Relaxed structures: Li2AgGe

Films of Li2AgGe were cut with (0001) or (10-11) faces. Each has the bulk's composition, and bare surfaces. The in-plane lattice was held at the bulk's, and all atoms relaxed.

The (0001) surface of Li2AgGe (R-3m), 14.4 Å film, relaxed in PBE:
16
Lattice="4.4803 0 0 -2.2402 3.8801 0 0 0 26.3083" pbc="T T F"
Li 0 2.587 6.611
Ag 0 0 7.631
Ge 2.24 1.293 8.001
Li 0 2.587 9.196
Li 0 0 10.249
Ag 2.24 1.293 10.813
Ge 0 2.587 11.873
Li 0 0 12.847
Li 2.24 1.293 13.462
Ge 0 2.587 14.435
Ag 0 0 15.496
Li 2.24 1.293 16.06
Li 0 2.587 17.112
Ge 0 0 18.307
Ag 2.24 1.293 18.678
Li 0 2.587 19.697

The (10-11) surface of Li2AgGe (R-3m), 7.7 Å film, relaxed in PBE:
32
Lattice="14.594 0 0 -0.6877 4.4272 0 0 0 20.4602" pbc="T T F"
Ag 1.72 0.267 6.221
Li 4.347 0.675 6.667
Li -0.343 2.214 6.876
Li 6.975 1.084 7.272
Li 2.544 2.662 7.485
Ag 9.492 1.474 7.93
Ge 5.277 3.087 7.927
Ge 12.134 1.885 8.325
Ge 7.777 3.475 8.378
Li 10.448 3.89 8.517
Ge 1.979 0.307 8.829
Li 13.125 4.306 8.886
Ag 4.741 0.737 9.305
Ag 0.468 2.34 9.49
Li 7.439 1.156 9.893
Li 3.005 2.734 10.064
Li 10.213 1.587 10.396
Li 5.78 3.165 10.568
Ag 12.75 1.981 10.97
Ag 8.477 3.584 11.155
Li 0.094 0.015 11.574
Ge 11.24 4.013 11.631
Li 2.77 0.43 11.943
Ge 5.441 0.845 12.082
Ge 1.085 2.436 12.135
Ge 7.942 1.234 12.533
Ag 3.727 2.846 12.53
Li 10.675 1.658 12.975
Li 6.243 3.237 13.188
Li 13.562 2.107 13.584
Li 8.872 3.645 13.793
Ag 11.499 4.053 14.239
